Relaxed structures: Y3SbO6

In Y3SbO6, a fraction x of the Sb atoms was replaced by La. Every composition used one cell of 20 atoms with 2 of these sites, and the atoms and the lattice relaxed.

Y6LaSbO12 (R-3), relaxed in PBEsol (Quantum ESPRESSO):
{"group": "R-3", "cell": {"a": 9.517, "c": 11.658}, "sites": [["La", "3a", 0, 0, 0], ["O", "18f", 0.0201, 0.2207, 0.4023], ["O", "18f", 0.0274, 0.1892, 0.86], ["Sb", "3b", 0, 0, 0.5], ["Y", "18f", 0.0386, 0.2657, 0.2141]]}

Y3LaO6 (R-3), relaxed in r2SCAN (VASP):
{"group": "R-3", "cell": {"a": 9.717, "c": 11.616}, "sites": [["La", "3a", 0, 0, 0], ["La", "3b", 0, 0, 0.5], ["O", "18f", 0.0222, 0.2266, 0.4014], ["O", "18f", 0.0282, 0.189, 0.8601], ["Y", "18f", 0.0359, 0.2637, 0.2126]]}

Y3LaO6 (R-3), relaxed in PBEsol (Quantum ESPRESSO):
{"group": "R-3", "cell": {"a": 9.654, "c": 11.546}, "sites": [["La", "3a", 0, 0, 0], ["La", "3b", 0, 0, 0.5], ["O", "18f", 0.0227, 0.2272, 0.4018], ["O", "18f", 0.0284, 0.189, 0.8598], ["Y", "18f", 0.0359, 0.2638, 0.2128]]}
